Tetragonal Sr2SnAgN from first principles

This crystal was built from Sr2PtAgN (P4/mmm) by replacing Pt by Sn.

How was it computed?
Our DFT code relaxed the cell in r2SCAN, with our DFT code's soft PAW datasets, plane waves to 500 eV, Gaussian smearing of 0.1 eV. A copy was also relaxed with the hybrid HSE06 (our DFT code).

Computing times, on virtual CPUs of a shared AMD EPYC server
Method | k-points | One run
r2SCAN (our DFT code) | 7×7×10 | 50 s on 1 CPU
r2SCAN+SOC (our DFT code) | 7×7×10 | 77 s on 1 CPU
mBEEF (VASP) | 7×7×10 | not given
HSE06 (our DFT code) | 6×6×8 | 44 s on 4 CPUs
HSE03 (our DFT code) | 6×6×8 | 42 s on 4 CPUs
One run is the wall time to compute the 5-atom cell from scratch, at fixed geometry with those k-points, plus any analysis of its bands, orbitals and charges, which differs between methods.

A machine-learned potential finds that this structure, once disturbed, distorts and gains at least 95 meV per atom. The plasma energy is the unscreened one, from the bands' slopes on the Fermi surface, which was sampled on a fine grid of its own, and not on the k-mesh. It is not the plasmon's energy, which is shifted by transitions between bands. Among metals that have been measured, Drude fits to optical data mostly come within 10% of such values for simple and noble metals. They are up to about 40% lower for transition metals and their compounds, and lower still for strongly correlated ones. The mean over directions is a root mean square. The product ρλ of resistivity and mean free path follows from the Fermi surface alone, which was sampled on a fine grid of its own, and not on the k-mesh. It assumes one mean free path λ for all electrons, and gives neither ρ nor λ by itself. The smaller it is, the less resistivity a thin film's or wire's surfaces add. As a guide to real films it is rough: among metals that have been measured, fits to resistivity against thickness match it for some, and are larger for most, at times tenfold. The mean over directions is a harmonic one. HSE06 tends to make a metal's bands too wide and its moments too large, so a GGA is often nearer to measurement.

Where are the atoms?
The crystal is tetragonal, P4/mmm (No. 123), with a = 5.252 Å, c = 4.502 Å. Its sites are N 1b (0, 0, 1/2); Sr 2e (0, 1/2, 1/2); Ag 1c (1/2, 1/2, 0); Sn 1a (0, 0, 0).

What does the calculation predict?
Property | r2SCAN | HSE06
Formation energy (eV/atom) | −0.333 | −0.213
Volume per atom (Å³) | 24.83 | 24.81
Drude plasma energy (mean over directions), in eV | 4.75 | n/a
Resistivity times mean free path, ρλ (mean over directions), in 10⁻¹⁶ Ω m² | 14.1 | n/a

It has no band gap in r2SCAN. It has none in HSE06 or HSE03 either. Local-orbital PBEsol in the program SIESTA disagrees on the formation energy, giving −0.456 eV/atom.

What is known of its stability?
At 0 K, HSE06 finds it unstable, with imaginary vibration at the zone centre (down to 34i cm⁻¹).